Relaxed structures: Fe3Ni4Ga

Films of Fe3Ni4Ga with (100) faces were cut to different thicknesses. Each has the bulk's composition, and bare surfaces. Indices refer to the conventional cell of the ordered crystal (I4/mmm). On the tetragonal axes of the simpler crystal in which Fe and Ga aren't told apart, (100) is of the type {110}. The in-plane lattice was held at the bulk's, and all atoms relaxed.

The (100) surface of Fe3Ni4Ga (I4/mmm), 3.5 Å film, spin-polarized, relaxed in PBEsol:
16
Lattice="14.1138 0 0 0 3.5284 0 0 0 14.7641" pbc="T T F"
Ga 0 1.764 6.188
Ni 1.699 0 6.45
Ni 12.415 0 6.45
Fe 3.656 1.764 6.583
Fe 7.057 1.764 6.582
Fe 10.458 1.764 6.583
Ni 5.374 0 6.722
Ni 8.74 0 6.722
Ni 1.683 1.764 8.042
Ni 12.431 1.764 8.042
Fe 0 0 8.182
Fe 3.401 0 8.181
Fe 10.713 0 8.181
Ni 5.358 1.764 8.314
Ni 8.756 1.764 8.314
Ga 7.057 0 8.576

The (100) surface of Fe3Ni4Ga (I4/mmm), 5.3 Å film, spin-polarized, relaxed in PBEsol:
24
Lattice="14.1138 0 0 0 3.5284 0 0 0 16.5282" pbc="T T F"
Ga 0 1.764 6.382
Fe 7.057 1.764 6.374
Ni 1.743 0 6.593
Ni 5.316 0 6.57
Ni 8.798 0 6.57
Ni 12.371 0 6.593
Fe 3.537 1.764 6.564
Fe 10.576 1.764 6.564
Fe 0 0 8.264
Fe 3.546 0 8.264
Ga 7.057 0 8.264
Fe 10.568 0 8.264
Ni 1.764 1.764 8.264
Ni 5.335 1.764 8.264
Ni 8.779 1.764 8.264
Ni 12.35 1.764 8.264
Ni 1.743 0 9.936
Ni 12.371 0 9.936
Ni 5.316 0 9.959
Ni 8.798 0 9.959
Fe 3.537 1.764 9.964
Fe 10.576 1.764 9.964
Ga 0 1.764 10.146
Fe 7.057 1.764 10.154

The (100) surface of Fe3Ni4Ga (I4/mmm), 7.1 Å film, spin-polarized, relaxed in PBEsol:
32
Lattice="14.1138 0 0 0 3.5284 0 0 0 18.2923" pbc="T T F"
Ga 0 1.764 6.319
Fe 7.057 1.764 6.438
Ni 1.767 0 6.554
Ni 5.338 0 6.594
Ni 8.776 0 6.594
Ni 12.347 0 6.554
Fe 3.562 1.764 6.552
Fe 10.552 1.764 6.552
Fe 0 0 8.165
Ni 1.777 1.764 8.229
Ni 12.337 1.764 8.229
Fe 3.552 0 8.259
Ga 7.057 0 8.323
Fe 10.562 0 8.259
Ni 5.306 1.764 8.3
Ni 8.807 1.764 8.3
Ni 1.75 0 9.993
Ni 12.363 0 9.993
Ga 0 1.764 9.969
Fe 3.505 1.764 10.033
Fe 10.609 1.764 10.033
Ni 5.28 0 10.064
Ni 8.834 0 10.064
Fe 7.057 1.764 10.127
Fe 3.495 0 11.74
Fe 10.618 0 11.74
Ni 1.719 1.764 11.698
Ni 5.29 1.764 11.738
Ni 8.824 1.764 11.738
Ni 12.395 1.764 11.698
Fe 0 0 11.854
Ga 7.057 0 11.974

The (100) surface of Fe3Ni4Ga (I4/mmm), 8.8 Å film, spin-polarized, relaxed in PBEsol:
40
Lattice="14.1138 0 0 0 3.5284 0 0 0 20.0564" pbc="T T F"
Ga 0 1.764 6.369
Fe 7.057 1.764 6.418
Ni 1.742 0 6.588
Ni 5.313 0 6.568
Ni 8.801 0 6.568
Ni 12.372 0 6.588
Fe 3.523 1.764 6.553
Fe 10.591 1.764 6.553
Fe 0 0 8.233
Fe 3.548 0 8.249
Fe 10.566 0 8.249
Ga 7.057 0 8.264
Ni 1.773 1.764 8.268
Ni 5.289 1.764 8.269
Ni 8.825 1.764 8.269
Ni 12.341 1.764 8.268
Ni 1.781 0 10.028
Ni 5.268 0 10.028
Ni 8.846 0 10.028
Ni 12.333 0 10.028
Ga 0 1.764 10.028
Fe 3.507 1.764 10.028
Fe 7.057 1.764 10.028
Fe 10.607 1.764 10.028
Fe 0 0 11.824
Fe 3.548 0 11.807
Ga 7.057 0 11.792
Fe 10.566 0 11.807
Ni 1.773 1.764 11.789
Ni 5.289 1.764 11.788
Ni 8.825 1.764 11.788
Ni 12.341 1.764 11.789
Ni 1.742 0 13.468
Ni 5.313 0 13.488
Ni 8.801 0 13.488
Ni 12.372 0 13.468
Fe 3.523 1.764 13.503
Fe 10.591 1.764 13.503
Fe 7.057 1.764 13.639
Ga 0 1.764 13.688
